Relaxed structures: Mn2Co5Ni

In Mn2Co5Ni, one Mn atom in 8 was replaced by Li or V. All runs used one cell of 32 atoms, in which the atoms and the lattice relaxed.

Mn2Co5Ni (I4/mmm), spin-polarized, relaxed in r2SCAN:
{"group": "I4/mmm", "cell": {"a": 4.955, "c": 7.539}, "sites": [["Co", "2b", 0, 0, 0.5], ["Co", "8f", 0.25, 0.25, 0.25], ["Mn", "4c", 0, 0.5, 0], ["Ni", "2a", 0, 0, 0]]}

Mn2Co5Ni (I4/mmm), spin-polarized, relaxed in PBEsol (doubtful: it relaxed to a cell whose proportions differ from the given one's by over 8%):
{"group": "I4/mmm", "cell": {"a": 4.883, "c": 6.86}, "sites": [["Co", "2b", 0, 0, 0.5], ["Co", "8f", 0.25, 0.25, 0.25], ["Mn", "4c", 0, 0.5, 0], ["Ni", "2a", 0, 0, 0]]}

Mn2Co5Ni (I4/mmm), spin-polarized, relaxed in r2SCAN+rVV10:
{"group": "I4/mmm", "cell": {"a": 4.936, "c": 7.509}, "sites": [["Co", "2b", 0, 0, 0.5], ["Co", "8f", 0.25, 0.25, 0.25], ["Mn", "4c", 0, 0.5, 0], ["Ni", "2a", 0, 0, 0]]}

Li substituting for Mn in Mn2Co5Ni (I4/mmm), 1 in 8, spin-polarized, relaxed in r2SCAN:
{"group": "Fmmm", "cell": {"a": 9.843, "b": 9.851, "c": 15.155}, "sites": [["Co", "8d", 0.25, 0, 0.25], ["Co", "8h", 0, 0.2451, 0.5], ["Co", "32p", 0.1233, 0.1234, 0.3758], ["Co", "32p", 0.1255, 0.1256, 0.1245], ["Li", "4b", 0, 0, 0.5], ["Mn", "4a", 0, 0, 0], ["Mn", "8e", 0.25, 0.25, 0], ["Mn", "8f", 0.25, 0.25, 0.25], ["Mn", "8i", 0, 0, 0.2499], ["Ni", "8c", 0, 0.25, 0.25], ["Ni", "8g", 0.2457, 0, 0.5]]}

Li substituting for Mn in Mn2Co5Ni (I4/mmm), 1 in 8, spin-polarized, relaxed in PBEsol (doubtful):
{"group": "Fmmm", "cell": {"a": 9.764, "b": 9.77, "c": 13.862}, "sites": [["Co", "8d", 0.25, 0, 0.25], ["Co", "8h", 0, 0.2472, 0], ["Co", "32p", 0.1251, 0.1246, 0.125], ["Co", "32p", 0.1256, 0.1264, 0.374], ["Li", "4b", 0, 0, 0.5], ["Mn", "4a", 0, 0, 0], ["Mn", "8e", 0.25, 0.25, 0], ["Mn", "8f", 0.25, 0.25, 0.25], ["Mn", "8i", 0, 0, 0.2511], ["Ni", "8c", 0, 0.25, 0.25], ["Ni", "8g", 0.2499, 0, 0.5]]}

Li substituting for Mn in Mn2Co5Ni (I4/mmm), 1 in 8, spin-polarized, relaxed in r2SCAN+rVV10:
{"group": "Fmmm", "cell": {"a": 9.749, "b": 9.774, "c": 15.209}, "sites": [["Co", "8d", 0.25, 0, 0.25], ["Co", "8h", 0, 0.2434, 0.5], ["Co", "32p", 0.1226, 0.1224, 0.3754], ["Co", "32p", 0.126, 0.1266, 0.1236], ["Li", "4b", 0, 0, 0.5], ["Mn", "4a", 0, 0, 0], ["Mn", "8e", 0.25, 0.25, 0], ["Mn", "8f", 0.25, 0.25, 0.25], ["Mn", "8i", 0, 0, 0.2475], ["Ni", "8c", 0, 0.25, 0.25], ["Ni", "8g", 0.2438, 0, 0.5]]}

V substituting for Mn in Mn2Co5Ni (I4/mmm), 1 in 8, spin-polarized, relaxed in r2SCAN (doubtful):
{"group": "Fmmm", "cell": {"a": 9.955, "b": 9.962, "c": 14.813}, "sites": [["Co", "8c", 0, 0.25, 0.25], ["Co", "8g", 0.2488, 0, 0.5], ["Co", "32p", 0.1248, 0.1243, 0.3762], ["Co", "32p", 0.125, 0.1251, 0.125], ["Mn", "4a", 0, 0, 0], ["Mn", "8e", 0.25, 0.25, 0], ["Mn", "8f", 0.25, 0.25, 0.25], ["Mn", "8i", 0, 0, 0.2513], ["Ni", "8d", 0.25, 0, 0.25], ["Ni", "8h", 0, 0.2484, 0.5], ["V", "4b", 0, 0, 0.5]]}

V substituting for Mn in Mn2Co5Ni (I4/mmm), 1 in 8, spin-polarized, relaxed in PBEsol:
{"group": "Fmmm", "cell": {"a": 9.781, "b": 9.787, "c": 13.722}, "sites": [["Co", "8c", 0, 0.25, 0.25], ["Co", "8g", 0.2487, 0, 0], ["Co", "32p", 0.1251, 0.1252, 0.3749], ["Co", "32p", 0.1252, 0.1251, 0.1254], ["Mn", "4a", 0, 0, 0], ["Mn", "8e", 0.25, 0.25, 0], ["Mn", "8f", 0.25, 0.25, 0.25], ["Mn", "8i", 0, 0, 0.2502], ["Ni", "8d", 0.25, 0, 0.25], ["Ni", "8h", 0, 0.2497, 0], ["V", "4b", 0, 0, 0.5]]}

V substituting for Mn in Mn2Co5Ni (I4/mmm), 1 in 8, spin-polarized, relaxed in r2SCAN+rVV10 (doubtful):
{"group": "Fmmm", "cell": {"a": 9.919, "b": 9.926, "c": 14.738}, "sites": [["Co", "8c", 0, 0.25, 0.25], ["Co", "8g", 0.2487, 0, 0.5], ["Co", "32p", 0.1247, 0.1244, 0.3761], ["Co", "32p", 0.125, 0.1251, 0.1249], ["Mn", "4a", 0, 0, 0], ["Mn", "8e", 0.25, 0.25, 0], ["Mn", "8f", 0.25, 0.25, 0.25], ["Mn", "8i", 0, 0, 0.2512], ["Ni", "8d", 0.25, 0, 0.25], ["Ni", "8h", 0, 0.2484, 0.5], ["V", "4b", 0, 0, 0.5]]}
